Relaxed structures: WMoCr

Films of WMoCr with (100) faces were cut to different thicknesses. Each has the bulk's composition, and bare surfaces. Indices refer to the conventional cell of the ordered crystal (P4/nmm). The in-plane lattice was held at the bulk's, and all atoms relaxed.

WMoCr (P4/nmm), relaxed in PBEsol:
{"group": "P4/nmm", "origin": 2, "cell": {"a": 3.049, "c": 9.132}, "sites": [["Cr", "2c", 0.25, 0.25, 0.0771], ["Mo", "2c", 0.25, 0.25, 0.4133], ["W", "2c", 0.25, 0.25, 0.7648]]}

The (100) surface of WMoCr (P4/nmm), 4.6 Å film, relaxed in r2SCAN:
9
Lattice="3.0673 0 0 0 9.1784 0 0 0 16.0488" pbc="T T F"
W 1.534 2.008 6.609
Mo 1.534 5.369 6.565
Cr 1.534 8.725 6.736
Cr 0 0.673 8.024
Mo 0 3.798 8.024
W 0 6.875 8.024
Cr 1.534 8.725 9.313
W 1.534 2.008 9.439
Mo 1.534 5.369 9.484

The (100) surface of WMoCr (P4/nmm), 4.6 Å film, relaxed in PBEsol:
9
Lattice="3.0488 0 0 0 9.1318 0 0 0 16.0488" pbc="T T F"
W 1.524 1.998 6.614
Mo 1.524 5.338 6.579
Cr 1.524 8.66 6.727
Cr 0 0.671 8.024
Mo 0 3.787 8.024
W 0 6.879 8.024
Cr 1.524 8.66 9.322
W 1.524 1.998 9.434
Mo 1.524 5.338 9.47

The (100) surface of WMoCr (P4/nmm), 6.1 Å film, relaxed in r2SCAN:
12
Lattice="3.0673 0 0 0 9.1784 0 0 0 17.5731" pbc="T T F"
W 1.534 2.017 6.648
Mo 1.534 5.396 6.567
Cr 1.534 8.621 6.795
Mo 0 3.833 7.919
W 0 6.939 7.948
Cr 0 0.702 8.019
W 1.534 2.239 9.625
Cr 1.534 8.476 9.554
Mo 1.534 5.345 9.654
Cr 0 0.558 10.778
W 0 7.162 10.925
Mo 0 3.782 11.006

The (100) surface of WMoCr (P4/nmm), 6.1 Å film, relaxed in PBEsol:
12
Lattice="3.0488 0 0 0 9.1318 0 0 0 17.5731" pbc="T T F"
Mo 1.524 5.356 6.573
W 1.524 2.019 6.658
Cr 1.524 8.564 6.802
Mo 0 3.81 7.93
Cr 0 0.703 8.025
W 0 6.91 7.955
Cr 1.524 8.429 9.548
W 1.524 2.221 9.618
Mo 1.524 5.322 9.643
Cr 0 0.568 10.771
W 0 7.113 10.915
Mo 0 3.776 11

The (100) surface of WMoCr (P4/nmm), 7.6 Å film, relaxed in r2SCAN:
15
Lattice="3.0673 0 0 0 9.1784 0 0 0 19.0975" pbc="T T F"
Mo 1.534 5.424 6.533
W 1.534 1.945 6.592
Cr 1.534 8.738 6.765
Mo 0 3.8 7.921
W 0 6.941 7.977
Cr 0 0.687 8.13
W 1.534 2.223 9.549
Mo 1.534 5.348 9.549
Cr 1.534 8.444 9.549
Cr 0 0.687 10.967
W 0 6.941 11.121
Mo 0 3.8 11.176
Cr 1.534 8.738 12.333
W 1.534 1.945 12.505
Mo 1.534 5.424 12.564

The (100) surface of WMoCr (P4/nmm), 7.6 Å film, relaxed in PBEsol:
15
Lattice="3.0488 0 0 0 9.1318 0 0 0 19.0975" pbc="T T F"
Mo 1.524 5.389 6.548
W 1.524 1.947 6.613
Cr 1.524 8.671 6.778
Mo 0 3.782 7.932
W 0 6.918 7.984
Cr 0 0.685 8.135
W 1.524 2.21 9.549
Mo 1.524 5.327 9.549
Cr 1.524 8.402 9.549
Cr 0 0.685 10.963
W 0 6.918 11.113
Mo 0 3.782 11.166
Cr 1.524 8.671 12.319
W 1.524 1.947 12.485
Mo 1.524 5.389 12.55

The (100) surface of WMoCr (P4/nmm), 9.1 Å film, relaxed in r2SCAN:
18
Lattice="3.0673 0 0 0 9.1784 0 0 0 20.6219" pbc="T T F"
Mo 1.534 5.425 6.543
W 1.534 1.921 6.614
Cr 1.534 8.713 6.78
Mo 0 3.802 7.905
W 0 6.958 7.955
Cr 0 0.687 8.148
Mo 1.534 5.353 9.539
W 1.534 2.206 9.574
Cr 1.534 8.457 9.592
Cr 0 0.721 11.03
W 0 6.973 11.047
Mo 0 3.825 11.083
Cr 1.534 8.491 12.474
W 1.534 2.22 12.667
Mo 1.534 5.376 12.717
Cr 0 0.466 13.842
W 0 7.257 14.008
Mo 0 3.754 14.079

The (100) surface of WMoCr (P4/nmm), 9.1 Å film, relaxed in PBEsol:
18
Lattice="3.0488 0 0 0 9.1318 0 0 0 20.6219" pbc="T T F"
W 1.524 1.924 6.641
Mo 1.524 5.379 6.563
Cr 1.524 8.645 6.794
Mo 0 3.778 7.921
W 0 6.935 7.969
Cr 0 0.687 8.166
Mo 1.524 5.33 9.534
W 1.524 2.195 9.577
Cr 1.524 8.414 9.584
Cr 0 0.717 11.037
W 0 6.936 11.045
Mo 0 3.802 11.088
Cr 1.524 8.445 12.455
W 1.524 2.196 12.653
Mo 1.524 5.353 12.701
Cr 0 0.487 13.828
W 0 7.208 13.981
Mo 0 3.752 14.059
